Computed properties of RuPtMn2 (F-43m)

RuPtMn2 was derived from FeCoNi2 (F-43m; itself made from Ni3Fe by substitution) by replacing Co by Pt, then replacing Ni by Mn, then replacing Fe by Ru.

The geometry is from PBEsol (GPAW, 550 eV cutoff) under symmetry constraints. Values from the machine-learned potential MACE-MPA-0 follow a separate relaxation.

Computing times, on virtual CPUs of a shared server
Method | k-points | One run
PBEsol (GPAW) | 12×12×12 | 3.4 min on 2 CPUs
MACE-MPA-0 | n/a | under 1 s on 1 CPU
One run is the wall time to compute the 4-atom cell from scratch, at fixed geometry with those k-points, plus any analysis of its bands, orbitals and charges, which differs between methods.

A machine-learned potential finds that this structure, once disturbed, distorts and gains at least 230 meV per atom. The formation energy's elemental references include antiferromagnetic fcc Mn. Bulk RuPtMn2 was computed with parallel spins. At its relaxed geometry under PBEsol, one antiparallel start ends about 105 meV per magnetic atom lower, so the moment, gap and stability given are not the ground state's.

The crystal is cubic (F-43m). Its primitive cell in fractional coordinates:
a, b, c = 4.232, 4.232, 4.232 Å; α, β, γ = 60°, 60°, 60°
Ru 0 0 0
Pt 0.75 0.75 0.75
Mn 0.25 0.25 0.25
Mn 0.5 0.5 0.5

Formation energy (eV/atom): MACE-MPA-0 gives 0.130
Volume per atom (Å³): MACE-MPA-0 gives 14.40

At 0 K, MACE-MPA-0 finds it unstable against strain. In PBEsol it is unstable against its elements.